Ag2ZnO2 (Ibam)

This crystal was modelled from K2ZnO2 (Ibam) by replacing K by Ag.

How was it computed?
The geometry is from r2SCAN (our DFT code, 500 eV cutoff) under symmetry constraints. Single-point runs followed with G0W0@r2SCAN (VASP). Values from PBEsol (our DFT code) follow a separate relaxation.

Computing times, on virtual CPUs of a shared AMD EPYC server
Method | k-points | One run
r2SCAN (our DFT code) | 6×6×6 | 79 s on 1 CPU
PBEsol (our DFT code) | 6×6×6 | 48 s on 1 CPU
LAK (VASP) | 6×6×6 | not given
TASK (GPAW) | 6×6×6 | not given
HSE06 (our DFT code) | 4×4×4 | 80 s on 2 CPUs
DD-RSH-CAM (our DFT code) | 4×4×4 | 80 s on 2 CPUs
G0W0@r2SCAN (VASP) | 3×3×3 | not given
evGW0@r2SCAN (VASP) | 3×3×3 | not given
One run is the wall time to compute the 10-atom cell from scratch, at fixed geometry with those k-points, plus any analysis of its bands, orbitals and charges, which differs between methods. One run of DD-RSH-CAM (our DFT code) leaves out the run for its permittivity.

An atom moved by 1.7 Å as the cell relaxed, so its bonds may not be those that it was built with. The G0W0@r2SCAN k-mesh misses a band edge, which was reached by a step of 0.15 eV along the r2SCAN bands.

Where are the atoms?
data_Ag2ZnO2
_symmetry_space_group_name_H-M 'Ibam'
_symmetry_Int_Tables_number 72
_cell_length_a 5.771
_cell_length_b 10.734
_cell_length_c 5.666
_cell_angle_alpha 90
_cell_angle_beta 90
_cell_angle_gamma 90
loop_
_atom_site_label
_atom_site_fract_x
_atom_site_fract_y
_atom_site_fract_z
O1 0.3717 0.3933 0
Ag1 0.1086 0.2596 0
Zn1 0 0 0.25

What does the calculation predict?
Band gap (eV): r2SCAN gives 0.73, G0W0@r2SCAN gives 1.75, PBEsol gives 0.48
Formation energy (eV/atom): r2SCAN gives −0.634, PBEsol gives −0.517
Volume per atom (Å³): r2SCAN gives 17.55, PBEsol gives 17.23
Bulk modulus (GPa): PBEsol gives 46

In r2SCAN the gap is indirect; the valence edge is mainly O p and Ag d. The self-consistent evGW0@r2SCAN in the program VASP gives a band gap of 1.92 eV. The hybrid DD-RSH-CAM in our DFT code disagrees on the band gap, giving 2.41 eV. The machine-learned potential SevenNet-0 disagrees on the volume per atom, giving 19.03 Å³.

What is known of its stability?
At 0 K, r2SCAN finds no imaginary vibration at the zone centre.